Be4Se3O (P-43m)

Be4Se3O was built from BeS (F-43m) by replacing 25% of the S by O in an ordered pattern, then replacing S by Se.

r2SCAN: meta-GGA DFT (our DFT code), gave the structure
HSE06: hybrid DFT (our DFT code), at the r2SCAN geometry
PBEsol: plane-wave DFT (our DFT code), relaxed for itself
r2SCAN0+SOC: hybrid DFT (our DFT code), at the r2SCAN geometry

Computing times, on virtual CPUs of a shared AMD EPYC server
Method | k-points | One run
r2SCAN (our DFT code) | 6×6×6 | 27 s on 1 CPU
PBEsol (our DFT code) | 6×6×6 | 22 s on 1 CPU
r2SCAN+rVV10 (our DFT code) | 6×6×6 | 14 s on 1 CPU
rMGGAC (VASP) | 6×6×6 | not given
HSE06 (our DFT code) | 3×3×3 | 26 s on 1 CPU
r2SCAN0+SOC (our DFT code) | 3×3×3 | 2.9 min on 2 CPUs
RPA@r2SCAN (VASP) | n/a | not given
One run is the wall time to compute the 8-atom cell from scratch, at fixed geometry with those k-points, plus any analysis of its bands, orbitals and charges, which differs between methods. The RPA's time for a cell covers about twenty starts of its program, on the primitive cell and several k-meshes, which count as one run.

r2SCAN0 is a global hybrid on r2SCAN. r2SCAN0 typically makes a semiconductor's gap 0.7 eV too wide.

Band gap (eV): r2SCAN gives 2.06, HSE06 gives 2.50, PBEsol gives 1.45, r2SCAN0+SOC gives 3.46
Formation energy (eV/atom): r2SCAN gives −1.165, PBEsol gives −1.054
Volume per atom (Å³): r2SCAN gives 14.12, PBEsol gives 13.88
Mean static permittivity: r2SCAN gives 9.9, PBEsol gives 9.8
Bulk modulus (GPa): PBEsol gives 98
Harmonic-mean electron mass (m_e): r2SCAN gives 0.389, PBEsol gives 0.374
Harmonic-mean hole mass (m_e): r2SCAN gives 0.47, PBEsol gives 0.46
Mean electronic permittivity: r2SCAN gives 5.49, PBEsol gives 6.16
Shear modulus (GPa): PBEsol gives 66

In r2SCAN the gap is indirect; the valence edge is mainly Se p. The cohesive energies that follow leave out zero-point motion and spin-orbit coupling. Auxiliary-field quantum Monte Carlo (AFQMC, in our DFT code with VASP) gives a cohesive energy of 4.32 ± 0.05 eV/atom at the r2SCAN geometry, while PBEsol gives 4.61, r2SCAN gives 4.39, Hartree-Fock gives 2.99 and the RPA on Hartree-Fock's orbitals gives 4.13.

At 0 K, r2SCAN finds no imaginary vibration at the zone centre, though the machine-learned potential SevenNet-0 finds it unstable against strain. The RPA's numerical error is about 5 meV per atom in a crystal with a clear gap and 15 in one without, or at times three times that, so it doesn't resolve smaller differences. In RPA@r2SCAN (VASP), at the r2SCAN geometry, this crystal's formation energy from the elements is −1.266 eV/atom.

The crystal is cubic (P-43m). Its primitive cell in fractional coordinates:
a, b, c = 4.834, 4.834, 4.834 Å; α, β, γ = 90°, 90°, 90°
Be 0.0369 0.9631 0.9631
Be 0.0369 0.5369 0.5369
Be 0.4631 0.9631 0.5369
Be 0.4631 0.5369 0.9631
O 0.25 0.75 0.75
Se 0.25 0.25 0.25
Se 0.75 0.75 0.25
Se 0.75 0.25 0.75

Be has 1 O at 1.78 and 3 Se at 2.22 Å.